Relaxed structures: CrAsS4

The crystal structure of CrAsS4 was changed from C2/m (form 1) to C2/m (form 2) or C2. The composition was held, and the atoms and the lattice relaxed within each structure's symmetry.

CrAsS4 (C2/m), started as C2/m (form 2), spin-polarized, relaxed in r2SCAN+rVV10:
{"group": "C2/m", "cell": {"a": 12.685, "b": 3.394, "c": 5.969, "beta": 117.24}, "sites": [["As", "2d", 0, 0.5, 0.5], ["Cr", "2a", 0, 0, 0], ["S", "4i", 0.1161, 0.5, 0.2827], ["S", "4i", 0.1214, 0, 0.7922]]}

CrAsS4 (C2/m), started as C2/m (form 2), spin-polarized, relaxed in rVV10:
{"group": "C2/m", "cell": {"a": 12.354, "b": 3.481, "c": 6.139, "beta": 119.34}, "sites": [["As", "2d", 0, 0.5, 0.5], ["Cr", "2a", 0, 0, 0], ["S", "4i", 0.1211, 0.5, 0.9595], ["S", "4i", 0.1273, 0, 0.4399]]}
